Relaxed structures: RuVO4

Films of RuVO4 with (100) faces were cut to different thicknesses. Each has the bulk's composition, and bare surfaces. Indices refer to the conventional cell of the ordered crystal (Cmmm). On the tetragonal axes of the simpler crystal in which V and Ru aren't told apart, (100) is of the type {110}. The in-plane lattice was held at the bulk's, and all atoms relaxed.

The (100) surface of RuVO4 (Cmmm), 6.5 Å film, relaxed in PBEsol (Quantum ESPRESSO):
12
Lattice="2.7482 0 0 0 6.621 0 0 0 18.8544" pbc="T T F"
O 1.374 3.31 6.519
V 0 3.31 7.636
O 0 1.395 7.743
O 0 5.226 7.743
Ru 1.374 0 7.958
O 1.374 3.31 9.028
O 1.374 0 9.826
Ru 1.374 3.31 10.896
O 0 1.916 11.111
O 0 4.705 11.111
V 0 0 11.219
O 1.374 0 12.336

The (100) surface of RuVO4 (Cmmm), 9.8 Å film, relaxed in PBEsol (Quantum ESPRESSO):
18
Lattice="2.7482 0 0 0 6.621 0 0 0 22.1117" pbc="T T F"
O 1.374 3.31 6.594
O 0 1.399 7.73
V 0 3.31 7.714
O 0 5.222 7.73
Ru 1.374 0 7.865
O 1.374 3.31 9.091
O 1.374 0 9.756
V 0 0 11.056
O 0 1.884 11.056
Ru 1.374 3.31 11.056
O 0 4.737 11.056
O 1.374 0 12.355
O 1.374 3.31 13.02
Ru 1.374 0 14.247
O 0 1.399 14.382
V 0 3.31 14.398
O 0 5.222 14.382
O 1.374 3.31 15.518

The (100) surface of RuVO4 (Cmmm), 13.0 Å film, relaxed in PBEsol (Quantum ESPRESSO):
24
Lattice="2.7482 0 0 0 6.621 0 0 0 25.3689" pbc="T T F"
O 1.374 3.31 6.548
O 0 1.394 7.73
V 0 3.31 7.67
O 0 5.227 7.73
Ru 1.374 0 7.903
O 1.374 3.31 9.044
O 1.374 0 9.791
O 0 1.886 11.036
Ru 1.374 3.31 10.991
O 0 4.735 11.036
V 0 0 11.108
O 1.374 0 12.404
O 1.374 3.31 12.965
O 0 1.424 14.333
V 0 3.31 14.261
O 0 5.197 14.333
Ru 1.374 0 14.378
O 1.374 3.31 15.578
O 1.374 0 16.325
Ru 1.374 3.31 17.466
O 0 1.916 17.639
O 0 4.705 17.639
V 0 0 17.698
O 1.374 0 18.821
